Crystal record: Cs2AgAlI6 (P4/mmm)

This crystal was built from Cs2CuAlBr6 (P4/mmm; itself made from CsPbBr3 by substitution) by replacing Br by I, then replacing Cu by Ag.

Method
Structure relaxed by PBE in the program VASP. Relaxed separately: the machine-learned potential PET-OMAD-S.

Computing times, on virtual CPUs of a shared server
Method | k-points | One run
PBE (VASP) | 6×6×3 | 3 min on 2 CPUs
PET-OMAD-S | n/a | under 1 s on 1 CPU
One run is the wall time to compute the 10-atom cell from scratch, at fixed geometry with those k-points, plus any analysis of its bands, orbitals and charges, which differs between methods.

A machine-learned potential finds that this structure, once disturbed, distorts and gains at least 114 meV per atom. The density of states is a broadened average over interpolated bands, and can be 20% or more from the value at the Fermi level itself. The formation energy's elemental references include the I2 molecule.

Properties
Formation energy (eV/atom): PBE gives −0.986, PET-OMAD-S gives −1.010
Volume per atom (Å³): PBE gives 41.56, PET-OMAD-S gives 37.96
Bulk modulus (GPa): PET-OMAD-S gives 20
Density of states at E_F (states/eV per atom): PBE gives 0.13

It has no band gap in PBE, and the states at the Fermi level are mainly I p and Ag d.

Stability
At 0 K, PET-OMAD-S finds it unstable, with imaginary vibration at the zone centre (down to 141i cm⁻¹).

Structure
The crystal is tetragonal (P4/mmm). Its primitive cell in extended XYZ format, in Å:
10
Lattice="5.8795 0 0 0 5.8795 0 0 0 12.0216" pbc="T T T"
Al 2.94 2.94 6.011
Ag 2.94 2.94 0
I 2.94 0 0
I 0 2.94 0
I 2.94 2.94 8.684
I 2.94 0 6.011
I 0 2.94 6.011
I 2.94 2.94 3.338
Cs 0 0 9.222
Cs 0 0 2.8